Monoclinic Hf3S3Te2Se from first principles

This crystal was built from HfSSe (P-3m1; itself made from HfS2 by substitution) by replacing 66.7% of the Se by Te in an ordered pattern.

VASP relaxed the cell in PBE+D3(BJ), with PBE PAW potentials (S, Se, Te, Hf_pv), a 450 eV cutoff, Gaussian smearing of 0.1 eV.

Computing times, on virtual CPUs of a shared server
Method | k-points | One run
PBE+D3(BJ) (VASP) | 6×6×3 | 3.8 min on 8 CPUs
One run is the wall time to compute the 18-atom cell from scratch, at fixed geometry with those k-points, plus any analysis of its bands, orbitals and charges, which differs between methods.

The density of states is a broadened average over interpolated bands, and can be 20% or more from the value at the Fermi level itself. The formation energy's elemental references include the S8 molecule.

The crystal is monoclinic (C2/m). Its primitive cell in fractional coordinates:
a, b, c = 6.386, 6.387, 12.386 Å; α, β, γ = 90.03°, 90.02°, 60°
S 0.3338 0.6661 0.8854
S 0.6667 0.0003 0.8852
S 0.9995 0.3332 0.8854
S 0.3338 0.0001 0.1146
S 0.6667 0.333 0.1148
S 0.9995 0.6673 0.1146
Te 0.3309 0.0001 0.6516
Te 0.0024 0.6643 0.6516
Te 0.3309 0.669 0.3484
Te 0.0024 0.3332 0.3484
Se 0.6667 0.336 0.6302
Se 0.6667 0.9973 0.3698
Hf 0 0 0
Hf 0.3333 0.3333 0
Hf 0.6667 0.6667 0
Hf 0.9907 0.0046 0.5
Hf 0.3426 0.3287 0.5
Hf 0.6667 0.6667 0.5

Formation energy (eV/atom): PBE+D3(BJ) gives −1.314
Volume per atom (Å³): PBE+D3(BJ) gives 24.30
Density of states within 0.4 eV of E_F (states/eV per atom): PBE+D3(BJ) gives 0.23

It has no band gap in PBE+D3(BJ), and the states at the Fermi level are mainly Hf d and Te p.

Its PBE+D3(BJ) energy of mixing from HfSSe and HfSTe in the P-3m1 structure is +6 meV/atom.